Relaxed structures from a DFT study of Pb on Al's site in AlN (P63mc)

They can include metastable forms, forms that only their symmetry keeps from distorting, and reference structures, such as a clean host or a free molecule. Many lattices were held, and may come from another functional.

A supercell with the defect (35 Al, 36 N and 1 Pb atoms, charge +1), relaxed in r2SCAN:
72
Lattice="9.3154 0 0 4.6577 8.0673 0 0 0 9.952" pbc="T T T"
Al 3.159 1.798 0.016
Al 6.155 1.798 0.016
Pb 9.315 1.793 0.015
Al 4.657 4.483 0.006
Al 7.731 4.528 0.016
Al 10.898 4.528 0.016
Al 6.233 7.122 0.016
Al 12.396 7.122 0.016
Al 9.315 7.172 0.004
N 3.097 1.79 1.909
N 6.217 1.79 1.909
N 4.657 4.483 1.899
N 7.769 4.478 1.908
N 10.861 4.478 1.909
N 6.209 7.18 1.909
N 9.315 7.172 1.9
N 12.421 7.18 1.909
N 9.315 1.793 2.15
Al 4.657 0.892 2.498
Al 3.107 3.588 2.499
Al 6.207 3.588 2.499
Al 4.657 6.272 2.499
Al 7.767 6.278 2.498
Al 10.863 6.278 2.498
Al 1.596 0.872 2.578
Al 7.719 0.872 2.578
Al 9.315 3.637 2.578
N 4.657 0.895 4.386
N 3.108 3.588 4.389
N 6.207 3.588 4.389
N 4.657 6.272 4.389
N 7.764 6.277 4.386
N 10.865 6.277 4.386
N 1.564 0.89 4.45
N 7.75 0.89 4.45
N 9.315 3.6 4.45
Al 3.123 1.803 4.987
Al 6.191 1.803 4.987
Al 9.315 1.794 4.999
Al 4.657 4.483 4.986
Al 7.745 4.494 4.987
Al 10.885 4.494 4.987
Al 6.211 7.151 4.987
Al 9.315 7.172 4.982
Al 12.419 7.151 4.987
N 3.121 1.805 6.871
N 6.193 1.804 6.871
N 9.315 1.794 6.92
N 4.657 4.483 6.887
N 7.744 4.492 6.871
N 10.885 4.492 6.871
N 6.209 7.152 6.871
N 9.315 7.172 6.881
N 12.421 7.152 6.871
Al 1.588 0.877 7.392
Al 7.726 0.877 7.393
Al 9.315 3.628 7.393
Al 4.657 0.897 7.465
Al 3.108 3.588 7.468
Al 6.206 3.588 7.467
Al 4.657 6.271 7.467
Al 7.763 6.276 7.465
Al 10.867 6.276 7.465
N 1.725 0.797 9.289
N 7.589 0.797 9.289
N 9.315 3.786 9.289
N 4.657 0.891 9.363
N 3.099 3.583 9.375
N 6.215 3.583 9.375
N 4.657 6.282 9.375
N 7.768 6.279 9.363
N 10.862 6.279 9.363

A supercell with the defect (95 Al, 96 N and 1 Pb atoms, charge +1), relaxed in r2SCAN:
192
Lattice="12.4205 0 0 6.2102 10.7565 0 0 0 14.928" pbc="T T T"
Al 3.178 1.795 0.013
Al 6.211 1.794 0.007
Al 9.244 1.796 0.013
Pb 12.423 1.795 0.005
Al 4.662 4.485 0.005
Al 7.757 4.485 0.005
Al 10.827 4.544 0.014
Al 14.012 4.544 0.013
Al 6.21 7.164 0.006
Al 9.314 7.17 0.008
Al 12.421 7.18 0.004
Al 15.527 7.171 0.007
Al 7.796 9.794 0.014
Al 17.046 9.796 0.013
Al 10.876 9.856 0.004
Al 13.966 9.856 0.004
N 3.099 1.789 1.907
N 6.21 1.794 1.906
N 9.32 1.789 1.907
N 4.654 4.479 1.904
N 7.765 4.479 1.904
N 10.872 4.479 1.908
N 13.967 4.479 1.907
N 6.21 7.174 1.904
N 9.314 7.17 1.906
N 12.42 7.169 1.904
N 15.526 7.17 1.906
N 7.763 9.865 1.908
N 10.866 9.86 1.904
N 13.974 9.86 1.904
N 17.078 9.866 1.907
N 12.42 1.792 2.142
Al 4.665 0.893 2.503
Al 7.756 0.894 2.503
Al 3.106 3.586 2.507
Al 6.21 3.587 2.497
Al 9.314 3.586 2.507
Al 4.659 6.274 2.497
Al 7.762 6.274 2.498
Al 10.867 6.282 2.503
Al 13.974 6.282 2.503
Al 6.21 8.962 2.507
Al 9.322 8.959 2.503
Al 12.421 8.964 2.496
Al 15.52 8.959 2.503
Al 1.598 0.869 2.576
Al 10.822 0.87 2.576
Al 12.42 3.639 2.576
N 1.565 0.889 4.444
N 4.658 0.898 4.397
N 7.764 0.898 4.397
N 10.856 0.89 4.444
N 3.103 3.584 4.402
N 6.211 3.586 4.392
N 9.318 3.584 4.402
N 12.421 3.6 4.445
N 4.658 6.275 4.392
N 7.763 6.275 4.392
N 10.868 6.274 4.397
N 13.974 6.274 4.397
N 6.211 8.967 4.402
N 9.315 8.964 4.397
N 12.421 8.964 4.391
N 15.527 8.964 4.397
Al 3.116 1.796 5.011
Al 6.21 1.795 4.987
Al 9.304 1.796 5.011
Al 12.42 1.793 5.009
Al 4.66 4.483 4.986
Al 7.76 4.483 4.986
Al 10.859 4.49 5.011
Al 13.981 4.49 5.011
Al 6.21 7.168 4.986
Al 9.313 7.17 4.987
Al 12.42 7.173 4.987
Al 15.527 7.17 4.987
Al 7.765 9.848 5.011
Al 17.075 9.849 5.011
Al 10.869 9.859 4.987
Al 13.971 9.859 4.987
N 3.108 1.794 6.9
N 6.21 1.794 6.881
N 9.311 1.794 6.9
N 12.42 1.792 6.903
N 4.659 4.483 6.881
N 7.76 4.483 6.881
N 10.864 4.484 6.901
N 13.975 4.484 6.9
N 6.21 7.168 6.881
N 9.314 7.17 6.881
N 12.42 7.172 6.881
N 15.526 7.17 6.881
N 7.763 9.856 6.9
N 10.868 9.859 6.881
N 13.972 9.859 6.881
N 17.077 9.856 6.9
Al 1.554 0.895 7.482
Al 4.663 0.894 7.474
Al 7.757 0.894 7.474
Al 10.866 0.895 7.482
Al 3.112 3.589 7.476
Al 6.21 3.586 7.472
Al 9.308 3.589 7.476
Al 12.42 3.587 7.482
Al 4.658 6.274 7.472
Al 7.762 6.274 7.472
Al 10.868 6.281 7.474
Al 13.973 6.281 7.474
Al 6.21 8.956 7.476
Al 9.321 8.96 7.474
Al 12.421 8.964 7.472
Al 15.52 8.96 7.474
N 1.554 0.896 9.386
N 4.663 0.893 9.367
N 7.758 0.893 9.367
N 10.868 0.896 9.386
N 3.112 3.59 9.368
N 6.211 3.587 9.37
N 9.309 3.59 9.368
N 12.421 3.587 9.386
N 4.659 6.275 9.369
N 7.763 6.275 9.369
N 10.869 6.281 9.367
N 13.973 6.281 9.367
N 6.211 8.956 9.368
N 9.322 8.961 9.367
N 12.421 8.964 9.369
N 15.52 8.961 9.367
Al 3.118 1.798 9.941
Al 9.302 1.798 9.941
Al 10.857 4.491 9.941
Al 13.984 4.491 9.941
Al 7.765 9.846 9.941
Al 17.076 9.846 9.941
Al 6.21 1.794 9.954
Al 12.421 1.793 9.958
Al 4.661 4.484 9.959
Al 7.759 4.484 9.959
Al 6.21 7.166 9.959
Al 9.314 7.17 9.954
Al 12.42 7.174 9.956
Al 15.527 7.17 9.954
Al 10.87 9.859 9.956
Al 13.971 9.859 9.956
N 3.123 1.8 11.836
N 9.297 1.8 11.836
N 10.851 4.494 11.836
N 13.988 4.494 11.836
N 7.765 9.839 11.836
N 17.076 9.84 11.836
N 6.21 1.796 11.852
N 12.42 1.793 11.891
N 4.66 4.483 11.859
N 7.76 4.483 11.859
N 6.21 7.167 11.859
N 9.312 7.169 11.851
N 12.42 7.171 11.856
N 15.528 7.169 11.851
N 10.868 9.86 11.856
N 13.972 9.86 11.856
Al 1.593 0.873 12.364
Al 4.668 0.896 12.436
Al 7.753 0.896 12.436
Al 10.829 0.874 12.365
Al 3.109 3.588 12.433
Al 6.21 3.586 12.443
Al 9.311 3.588 12.433
Al 12.42 3.632 12.364
Al 4.658 6.274 12.443
Al 7.763 6.275 12.442
Al 10.864 6.284 12.435
Al 13.977 6.284 12.436
Al 6.21 8.959 12.433
Al 9.321 8.955 12.435
Al 12.421 8.964 12.443
Al 15.52 8.956 12.436
N 1.735 0.789 14.264
N 10.689 0.793 14.264
N 4.684 0.891 14.338
N 7.738 0.891 14.338
N 3.099 3.582 14.345
N 6.21 3.585 14.345
N 9.321 3.583 14.345
N 12.419 3.798 14.264
N 4.657 6.275 14.345
N 7.764 6.275 14.345
N 10.861 6.301 14.337
N 13.981 6.301 14.338
N 9.335 8.945 14.337
N 15.508 8.945 14.338
N 6.211 8.97 14.345
N 12.421 8.964 14.342

A supercell with the defect (35 Al, 36 N and 1 Pb atoms, charge +1), relaxed in HSE06 with r2SCAN's correction to the forces for the k-mesh:
72
Lattice="9.3133 0 0 4.6567 8.0656 0 0 0 9.9491" pbc="T T T"
Al 3.158 1.797 0.014
Al 6.155 1.797 0.014
Pb 9.313 1.792 0.013
Al 4.657 4.481 0.004
Al 7.732 4.525 0.014
Al 10.896 4.525 0.014
Al 6.233 7.122 0.014
Al 12.394 7.121 0.014
Al 9.313 7.169 0.003
N 3.095 1.787 1.907
N 6.214 1.787 1.907
N 4.654 4.479 1.897
N 7.765 4.474 1.906
N 10.857 4.474 1.907
N 6.206 7.175 1.906
N 9.311 7.167 1.898
N 12.416 7.175 1.907
N 9.311 1.79 2.133
Al 4.656 0.891 2.496
Al 3.107 3.586 2.497
Al 6.206 3.586 2.497
Al 4.656 6.27 2.497
Al 7.765 6.276 2.496
Al 10.861 6.276 2.496
Al 1.594 0.872 2.575
Al 7.718 0.872 2.575
Al 9.313 3.633 2.574
N 1.566 0.892 4.446
N 4.659 0.896 4.384
N 7.752 0.892 4.446
N 3.11 3.589 4.386
N 6.209 3.589 4.386
N 9.316 3.6 4.446
N 4.659 6.272 4.386
N 7.765 6.277 4.384
N 10.866 6.276 4.384
Al 3.123 1.802 4.984
Al 6.191 1.802 4.984
Al 9.313 1.793 4.996
Al 4.657 4.481 4.982
Al 7.744 4.492 4.984
Al 10.883 4.492 4.984
Al 6.21 7.149 4.984
Al 12.417 7.149 4.984
Al 9.313 7.17 4.979
N 3.118 1.801 6.869
N 6.19 1.801 6.869
N 9.311 1.79 6.916
N 4.654 4.479 6.883
N 7.741 4.487 6.869
N 10.88 4.487 6.869
N 6.205 7.148 6.869
N 12.416 7.148 6.868
N 9.311 7.167 6.878
Al 1.587 0.876 7.39
Al 7.726 0.876 7.391
Al 9.313 3.625 7.391
Al 4.656 0.895 7.461
Al 3.108 3.587 7.464
Al 6.205 3.587 7.464
Al 4.656 6.269 7.464
Al 7.762 6.273 7.462
Al 10.864 6.273 7.461
N 1.717 0.805 9.29
N 7.6 0.804 9.29
N 9.316 3.773 9.29
N 4.659 0.891 9.359
N 3.101 3.584 9.371
N 6.217 3.584 9.371
N 4.659 6.282 9.371
N 7.769 6.279 9.359
N 10.862 6.279 9.359

A supercell with the defect (35 Al, 36 N and 1 Pb atoms, charge +1), relaxed in PBEsol with r2SCAN's correction to the forces for the k-mesh:
72
Lattice="9.3391 0 0 4.6695 8.0879 0 0 0 9.9644" pbc="T T T"
Al 3.167 1.803 0.014
Al 6.173 1.803 0.014
Pb 9.34 1.798 0.014
Al 4.67 4.493 0.003
Al 7.751 4.537 0.014
Al 10.927 4.537 0.014
Al 6.248 7.14 0.014
Al 12.43 7.141 0.014
Al 9.339 7.189 0.002
N 3.103 1.792 1.911
N 6.23 1.792 1.911
N 4.667 4.491 1.9
N 7.786 4.486 1.911
N 10.887 4.486 1.911
N 6.222 7.194 1.911
N 9.336 7.187 1.901
N 12.45 7.194 1.911
N 9.336 1.795 2.151
Al 4.669 0.893 2.499
Al 3.116 3.596 2.5
Al 6.223 3.596 2.5
Al 4.669 6.287 2.5
Al 7.787 6.293 2.499
Al 10.89 6.293 2.499
Al 1.601 0.872 2.579
Al 7.738 0.873 2.579
Al 9.339 3.646 2.579
N 4.672 0.899 4.391
N 3.119 3.599 4.393
N 6.225 3.599 4.394
N 4.672 6.289 4.394
N 7.788 6.294 4.391
N 10.896 6.294 4.391
N 1.571 0.894 4.457
N 7.773 0.894 4.457
N 9.342 3.611 4.457
Al 3.132 1.808 4.991
Al 6.207 1.808 4.991
Al 9.339 1.798 5.002
Al 4.67 4.494 4.99
Al 7.765 4.505 4.991
Al 10.914 4.505 4.991
Al 6.227 7.168 4.991
Al 9.339 7.19 4.986
Al 12.452 7.168 4.991
N 3.127 1.806 6.88
N 6.206 1.806 6.88
N 9.336 1.795 6.926
N 4.667 4.491 6.895
N 7.761 4.5 6.88
N 10.911 4.5 6.88
N 6.222 7.166 6.88
N 9.336 7.187 6.889
N 12.451 7.166 6.88
Al 1.59 0.879 7.398
Al 7.748 0.879 7.398
Al 9.339 3.634 7.398
Al 4.669 0.897 7.473
Al 3.116 3.596 7.475
Al 6.222 3.596 7.475
Al 4.669 6.286 7.475
Al 7.783 6.291 7.472
Al 10.894 6.291 7.472
N 1.729 0.802 9.3
N 7.616 0.803 9.3
N 9.342 3.793 9.3
N 4.672 0.894 9.374
N 3.11 3.594 9.386
N 6.234 3.594 9.386
N 4.672 6.299 9.386
N 7.792 6.297 9.374
N 10.892 6.297 9.374
